Relaxed structures: CsGdSeS

In CsGdSeS, every Cs atom was replaced by K or Rb. Each began in the structure of CsGdSeS, and the atoms and the lattice relaxed within its symmetry.

CsGdSeS (P2/m), spin-polarized, relaxed in PBEsol:
{"group": "P2/m", "cell": {"a": 7.2, "b": 4.158, "c": 8.448, "beta": 106.54}, "sites": [["Cs", "1a", 0, 0, 0], ["Cs", "1e", 0.5, 0.5, 0], ["Gd", "1f", 0, 0.5, 0.5], ["Gd", "1g", 0.5, 0, 0.5], ["S", "2n", 0.2732, 0.5, 0.3229], ["Se", "2m", 0.2306, 0, 0.6939]]}

CsGdSeS (P2/m), spin-polarized, relaxed in r2SCAN:
{"group": "P2/m", "cell": {"a": 7.293, "b": 4.212, "c": 8.594, "beta": 106.47}, "sites": [["Cs", "1a", 0, 0, 0], ["Cs", "1e", 0.5, 0.5, 0], ["Gd", "1f", 0, 0.5, 0.5], ["Gd", "1g", 0.5, 0, 0.5], ["S", "2n", 0.2736, 0.5, 0.3241], ["Se", "2m", 0.2301, 0, 0.6923]]}

CsGdSeS (P2/m), spin-polarized, relaxed in HSE06:
{"group": "P2/m", "cell": {"a": 7.311, "b": 4.22, "c": 8.574, "beta": 106.54}, "sites": [["Cs", "1a", 0, 0, 0], ["Cs", "1e", 0.5, 0.5, 0], ["Gd", "1f", 0, 0.5, 0.5], ["Gd", "1g", 0.5, 0, 0.5], ["S", "2n", 0.2735, 0.5, 0.3245], ["Se", "2m", 0.2302, 0, 0.6931]]}

CsGdSeS (P2/m), spin-polarized, relaxed in r2SCAN0:
{"group": "P2/m", "cell": {"a": 7.291, "b": 4.208, "c": 8.581, "beta": 106.48}, "sites": [["Cs", "1a", 0, 0, 0], ["Cs", "1e", 0.5, 0.5, 0], ["Gd", "1f", 0, 0.5, 0.5], ["Gd", "1g", 0.5, 0, 0.5], ["S", "2n", 0.2733, 0.5, 0.3236], ["Se", "2m", 0.2302, 0, 0.693]]}

KGdSeS (P2/m), spin-polarized, relaxed in PBEsol:
{"group": "P2/m", "cell": {"a": 7.129, "b": 4.117, "c": 7.787, "beta": 107.81}, "sites": [["Gd", "1f", 0, 0.5, 0.5], ["Gd", "1g", 0.5, 0, 0.5], ["K", "1a", 0, 0, 0], ["K", "1e", 0.5, 0.5, 0], ["S", "2n", 0.267, 0.5, 0.3048], ["Se", "2m", 0.2376, 0, 0.7149]]}

KGdSeS (P2/m), spin-polarized, relaxed in r2SCAN:
{"group": "P2/m", "cell": {"a": 7.217, "b": 4.167, "c": 7.867, "beta": 107.84}, "sites": [["Gd", "1f", 0, 0.5, 0.5], ["Gd", "1g", 0.5, 0, 0.5], ["K", "1a", 0, 0, 0], ["K", "1e", 0.5, 0.5, 0], ["S", "2n", 0.2669, 0.5, 0.3043], ["Se", "2m", 0.2375, 0, 0.7148]]}

KGdSeS (P2/m), spin-polarized, relaxed in HSE06:
{"group": "P2/m", "cell": {"a": 7.224, "b": 4.17, "c": 7.899, "beta": 107.78}, "sites": [["Gd", "1f", 0, 0.5, 0.5], ["Gd", "1g", 0.5, 0, 0.5], ["K", "1a", 0, 0, 0], ["K", "1e", 0.5, 0.5, 0], ["S", "2n", 0.2672, 0.5, 0.3058], ["Se", "2m", 0.2373, 0, 0.7144]]}

KGdSeS (P2/m), spin-polarized, relaxed in r2SCAN0:
{"group": "P2/m", "cell": {"a": 7.216, "b": 4.164, "c": 7.864, "beta": 107.84}, "sites": [["Gd", "1f", 0, 0.5, 0.5], ["Gd", "1g", 0.5, 0, 0.5], ["K", "1a", 0, 0, 0], ["K", "1e", 0.5, 0.5, 0], ["S", "2n", 0.2668, 0.5, 0.304], ["Se", "2m", 0.2376, 0, 0.7152]]}

RbGdSeS (P2/m), spin-polarized, relaxed in r2SCAN:
{"group": "P2/m", "cell": {"a": 7.26, "b": 4.193, "c": 8.194, "beta": 107.22}, "sites": [["Gd", "1f", 0, 0.5, 0.5], ["Gd", "1g", 0.5, 0, 0.5], ["Rb", "1a", 0, 0, 0], ["Rb", "1e", 0.5, 0.5, 0], ["S", "2n", 0.2701, 0.5, 0.3139], ["Se", "2m", 0.2339, 0, 0.7038]]}

RbGdSeS (P2/m), spin-polarized, relaxed in HSE06:
{"group": "P2/m", "cell": {"a": 7.27, "b": 4.196, "c": 8.204, "beta": 107.21}, "sites": [["Gd", "1f", 0, 0.5, 0.5], ["Gd", "1g", 0.5, 0, 0.5], ["Rb", "1a", 0, 0, 0], ["Rb", "1e", 0.5, 0.5, 0], ["S", "2n", 0.2703, 0.5, 0.3148], ["Se", "2m", 0.2338, 0, 0.704]]}

RbGdSeS (P2/m), spin-polarized, relaxed in r2SCAN0:
{"group": "P2/m", "cell": {"a": 7.257, "b": 4.189, "c": 8.184, "beta": 107.22}, "sites": [["Gd", "1f", 0, 0.5, 0.5], ["Gd", "1g", 0.5, 0, 0.5], ["Rb", "1a", 0, 0, 0], ["Rb", "1e", 0.5, 0.5, 0], ["S", "2n", 0.2699, 0.5, 0.3134], ["Se", "2m", 0.2341, 0, 0.7044]]}

RbGdSeS (P2/m), held on the lattice of CsGdSeS, spin-polarized, relaxed in PBEsol:
{"group": "P2/m", "cell": {"a": 7.2, "b": 4.158, "c": 8.448, "beta": 106.54}, "sites": [["Gd", "1f", 0, 0.5, 0.5], ["Gd", "1g", 0.5, 0, 0.5], ["Rb", "1a", 0, 0, 0], ["Rb", "1e", 0.5, 0.5, 0], ["S", "2n", 0.2719, 0.5, 0.3202], ["Se", "2m", 0.2326, 0, 0.7006]]}

RbGdSeS (P2/m), held on the lattice of CsGdSeS, spin-polarized, relaxed in r2SCAN:
{"group": "P2/m", "cell": {"a": 7.294, "b": 4.212, "c": 8.594, "beta": 106.47}, "sites": [["Gd", "1f", 0, 0.5, 0.5], ["Gd", "1g", 0.5, 0, 0.5], ["Rb", "1a", 0, 0, 0], ["Rb", "1e", 0.5, 0.5, 0], ["S", "2n", 0.2722, 0.5, 0.3212], ["Se", "2m", 0.2321, 0, 0.6992]]}

RbGdSeS (P2/m), held on the lattice of CsGdSeS, spin-polarized, relaxed in HSE06:
{"group": "P2/m", "cell": {"a": 7.311, "b": 4.22, "c": 8.576, "beta": 106.54}, "sites": [["Gd", "1f", 0, 0.5, 0.5], ["Gd", "1g", 0.5, 0, 0.5], ["Rb", "1a", 0, 0, 0], ["Rb", "1e", 0.5, 0.5, 0], ["S", "2n", 0.2723, 0.5, 0.3219], ["Se", "2m", 0.2321, 0, 0.6996]]}

RbGdSeS (P2/m), held on the lattice of CsGdSeS, spin-polarized, relaxed in r2SCAN0:
{"group": "P2/m", "cell": {"a": 7.291, "b": 4.208, "c": 8.581, "beta": 106.48}, "sites": [["Gd", "1f", 0, 0.5, 0.5], ["Gd", "1g", 0.5, 0, 0.5], ["Rb", "1a", 0, 0, 0], ["Rb", "1e", 0.5, 0.5, 0], ["S", "2n", 0.272, 0.5, 0.3208], ["Se", "2m", 0.2322, 0, 0.6998]]}
